Relaxed structures: Co3Pt7

In Co3Pt7, every Pt atom was replaced by Ag or Au. Each began in the structure of Co3Pt7, and the atoms and the lattice relaxed within its symmetry.

Co3Ag7 (C2/m), held on the lattice of Co3Pt7, spin-polarized, relaxed in PBEsol (VASP):
{"group": "C2/m", "cell": {"a": 13.764, "b": 3.804, "c": 5.389, "beta": 101.46}, "sites": [["Ag", "2c", 0, 0, 0.5], ["Ag", "4i", 0.0991, 0.5, 0.2903], ["Ag", "4i", 0.1022, 0.5, 0.7899], ["Ag", "4i", 0.1985, 0, 0.0937], ["Co", "2a", 0, 0, 0], ["Co", "4i", 0.2115, 0, 0.5759]]}
